Crystal record: PtGe4 (Ccce)

This crystal was derived from PtSn4 (Ccce) by replacing Sn by Ge.

The geometry is from PBEsol (GPAW, 550 eV cutoff) under symmetry constraints. Values from the machine-learned potential PET-MAD-S 1.6 and r2SCAN (VASP) follow a separate relaxation.

Computing times, on virtual CPUs of a shared Intel Xeon server
Method | k-points | One run
PBEsol (GPAW) | 6×6×5 | 2 min on 2 CPUs
r2SCAN (VASP) | 6×6×5 | not given
PET-MAD-S 1.6 | n/a | under 1 s on 1 CPU
One run is the wall time to compute the 10-atom cell from scratch, at fixed geometry with those k-points, plus any analysis of its bands, orbitals and charges, which differs between methods.

The density of states is a broadened average over interpolated bands, and can be 20% or more from the value at the Fermi level itself.

The crystal is orthorhombic (Ccce). Its primitive cell in POSCAR format:
PtGe4
1.0
2.941 -5.0825 0
2.941 5.0825 0
0 0 5.8684
Ge Pt
8 2
Direct
0.9721 0.7095 0.1563
0.0279 0.2905 0.1563
0.2095 0.4721 0.6563
0.7905 0.5279 0.6563
0.4721 0.2095 0.3437
0.5279 0.7905 0.3437
0.2905 0.0279 0.8437
0.7095 0.9721 0.8437
0.5 0.5 0
0 0 0.5

At 0 K, PET-MAD-S 1.6 finds no imaginary vibration in a supercell of 80 atoms.

Method | Formation energy (eV/atom) | Volume per atom (Å³) | Bulk modulus (GPa) | Density of states at E_F (states/eV per atom)
PBEsol | −0.194 | 17.54 | n/a | 0.23
PET-MAD-S 1.6 | −0.050 | 17.83 | 92 | n/a
r2SCAN | −0.050 | 17.78 | n/a | 0.18

It has no band gap in PBEsol, and the states at the Fermi level are mainly Ge p, Pt d and Ge s.